Crystal record: AuAgSn2 (Imm2)

AuAgSn2 was derived from AuCuSn2 (Imm2; itself made from AuSn by substitution) by replacing Cu by Ag.

The geometry is from LDA (Quantum ESPRESSO, 60 Ry cutoff) under symmetry constraints. Values from the machine-learned potential PET-OMat-S follow a separate relaxation.

Computing times, on virtual CPUs of a shared server
Method | k-points | One run
LDA (Quantum ESPRESSO) | 8×8×8 | 6.4 min on 16 CPUs
PET-OMat-S | n/a | under 1 s on 1 CPU
One run is the wall time to compute the 8-atom cell from scratch, at fixed geometry with those k-points, plus any analysis of its bands, orbitals and charges, which differs between methods.

The density of states is a broadened average over interpolated bands, and can be 20% or more from the value at the Fermi level itself.

{"space_group": "Imm2 (No. 44)", "abc_angstrom": [4.267, 10.96, 7.428], "angles": [90, 90, 90], "sites": [["Ag", "4d", 0, 0.3775, 0.9989], ["Sn", "4d", 0, 0.2507, 0.6673], ["Sn", "2a", 0, 0, 0.3286], ["Sn", "2b", 0, 0.5, 0.3364], ["Au", "4d", 0, 0.1278, 0.0013]]}

Property | LDA | PET-OMat-S
Formation energy (eV/atom) | −0.125 | −0.102
Volume per atom (Å³) | 21.71 | 24.00
Bulk modulus (GPa) | n/a | 64
Density of states at E_F (states/eV per atom) | 0.33 | n/a

It has no band gap in LDA.

At 0 K, PET-OMat-S finds no imaginary vibration in a supercell of 64 atoms.